Relaxed structures: InGaSeTe

A uniaxial stress strained InGaSeTe along [010]. Positive strain is tensile. Indices refer to the conventional cell of the ordered crystal (Fmmm). On the tetragonal axes of the simpler crystal in which Se and Te aren't told apart, [010] is of the type <110>. The atoms and the rest of the lattice relaxed, so that the only stress is the imposed one.

InGaSeTe (Fmmm), -0.75% uniaxial strain along [010], relaxed in PBEsol (VASP):
{"group": "Fmmm", "cell": {"a": 6.521, "b": 11.254, "c": 11.625}, "sites": [["Ga", "8g", 0.2369, 0, 0.5], ["In", "8f", 0.25, 0.25, 0.25], ["Se", "8i", 0, 0, 0.3364], ["Te", "8h", 0, 0.1787, 0]]}

InGaSeTe (Fmmm), +0.75% uniaxial strain along [010], relaxed in PBEsol (VASP):
{"group": "Fmmm", "cell": {"a": 6.506, "b": 11.424, "c": 11.581}, "sites": [["Ga", "8g", 0.237, 0, 0], ["In", "8f", 0.25, 0.25, 0.25], ["Se", "8i", 0, 0, 0.1642], ["Te", "8h", 0, 0.1766, 0.5]]}

InGaSeTe (Fmmm), +1.5% uniaxial strain along [010], relaxed in PBEsol (VASP):
{"group": "Fmmm", "cell": {"a": 6.499, "b": 11.509, "c": 11.559}, "sites": [["Ga", "8g", 0.237, 0, 0], ["In", "8f", 0.25, 0.25, 0.25], ["Se", "8i", 0, 0, 0.1645], ["Te", "8h", 0, 0.1756, 0.5]]}

InGaSeTe (Fmmm), +1.5% uniaxial strain along [010], other dimensions held, relaxed in PBEsol (VASP):
{"group": "Fmmm", "cell": {"a": 6.51, "b": 11.509, "c": 11.603}, "sites": [["Ga", "8g", 0.2371, 0, 0], ["In", "8f", 0.25, 0.25, 0.25], ["Se", "8i", 0, 0, 0.1638], ["Te", "8h", 0, 0.1756, 0.5]]}
